Relaxed structures: Si3Ge2Sn

One point defect at a time was put into Si3Ge2Sn: Ge vacancy (next to 2 Ge and 2 Sn); Ge vacancy (next to 2 Ge and 2 Si); Si-on-Sn antisite. The perfect cell has 30 atoms. Its lattice was held, and the atoms relaxed.

Si3Ge2Sn (Imm2), relaxed in PBE (GPAW):
{"group": "Imm2", "cell": {"a": 4.065, "b": 4.07, "c": 17.306}, "sites": [["Ge", "2a", 0, 0, 0.8258], ["Ge", "2b", 0, 0.5, 0.9086], ["Si", "2a", 0, 0, 0.1706], ["Si", "2b", 0, 0.5, 0.2462], ["Si", "2b", 0, 0.5, 0.5953], ["Sn", "2a", 0, 0, 0.5036]]}

A neutral Ge vacancy (next to 2 Ge and 2 Sn) in Si3Ge2Sn (Imm2), 30-atom cell, relaxed in PBE (GPAW):
29
Lattice="4.0702 8.1296 0 8.1404 -4.0648 0 -2.0351 6.0972 -8.6529" pbc="T T T"
Sn 4.076 4.561 -8.639
Sn 4.064 7.633 -8.639
Ge 4.096 2.282 -7.092
Ge 4.044 9.912 -7.092
Ge 0.132 6.037 -7.041
Ge 8.008 6.157 -7.041
Ge 2.322 6.085 -5.713
Ge 5.818 6.11 -5.713
Ge 6.155 2.069 -5.636
Ge 1.986 10.125 -5.636
Ge 6.105 10.162 -5.646
Si 6.105 0 -4.283
Si 2.063 4.081 -4.289
Si 6.108 4.115 -4.266
Si 2.032 8.079 -4.266
Si 6.077 8.114 -4.289
Si 4.043 -0.022 -2.975
Si 8.168 0.022 -2.975
Si 4.084 4.033 -2.935
Si 8.14 4.065 -2.93
Si 4.057 8.162 -2.935
Si 4.07 6.097 -1.656
Si 8.118 -1.989 -1.636
Si 4.092 1.989 -1.636
Si 8.098 2.023 -1.638
Si 8.182 6.106 -1.638
Sn 10.163 2.16 -0.058
Sn 6.118 5.97 -0.058
Sn 2.035 2.032 -0.047

A neutral Ge vacancy (next to 2 Ge and 2 Si) in Si3Ge2Sn (Imm2), 30-atom cell, relaxed in PBE (GPAW):
29
Lattice="4.0702 8.1296 0 8.1404 -4.0648 0 -2.0351 6.0972 -8.6529" pbc="T T T"
Ge 4.151 2.287 -7.129
Ge 0.186 6.042 -7.078
Ge 8.062 6.162 -7.078
Ge 4.098 9.917 -7.128
Ge 6.209 2.074 -5.672
Ge 2.376 6.09 -5.749
Ge 5.872 6.115 -5.749
Ge 2.04 10.13 -5.673
Ge 6.159 10.167 -5.682
Si 6.159 0.005 -4.319
Si 2.117 4.086 -4.325
Si 6.162 4.121 -4.302
Si 2.086 8.084 -4.302
Si 6.132 8.119 -4.325
Si 4.097 -0.017 -3.012
Si 8.222 0.027 -3.012
Si 4.138 4.038 -2.971
Si 8.194 4.07 -2.967
Si 4.111 8.167 -2.971
Si 8.173 -1.984 -1.673
Si 4.147 1.994 -1.672
Si 8.152 2.029 -1.674
Si 4.124 6.102 -1.693
Si 8.236 6.111 -1.675
Sn 2.089 2.038 -0.084
Sn 10.217 2.165 -0.094
Sn 6.172 5.975 -0.094
Sn 6.166 -1.531 -0.024
Sn 6.153 1.54 -0.022

A neutral Si-on-Sn antisite in Si3Ge2Sn (Imm2), 30-atom cell, relaxed in PBE (GPAW):
30
Lattice="4.0702 8.1296 0 8.1404 -4.0648 0 -2.0351 6.0972 -8.6529" pbc="T T T"
Ge 8.149 6.236 -7.181
Ge 8.132 10.024 -7.181
Ge -0.001 6.129 -7.06
Ge 4.071 6.065 -7.06
Ge 4.07 10.162 -7.078
Ge 6.073 2.022 -5.663
Ge 6.138 6.108 -5.663
Ge 6.118 10.126 -5.666
Ge 2.023 10.198 -5.666
Ge 2.035 6.097 -5.628
Si 2.053 4.044 -4.275
Si 6.105 4.065 -4.26
Si 2.017 8.15 -4.275
Si 6.123 0.017 -4.247
Si 6.088 8.113 -4.247
Si 4.07 0 -2.956
Si 8.177 0.008 -2.926
Si 8.152 4.041 -2.925
Si 4.059 4.089 -2.925
Si 4.034 8.122 -2.926
Si 4.103 2.031 -1.652
Si 8.107 6.098 -1.652
Si 8.14 -2.032 -1.641
Si 8.28 2.025 -1.546
Si 3.93 6.105 -1.546
Sn 6.085 -2.071 -0.064
Sn 6.152 2.01 -0.056
Si 10.176 2.032 -0.075
Sn 2.056 2.071 -0.064
Sn 6.059 6.119 -0.056
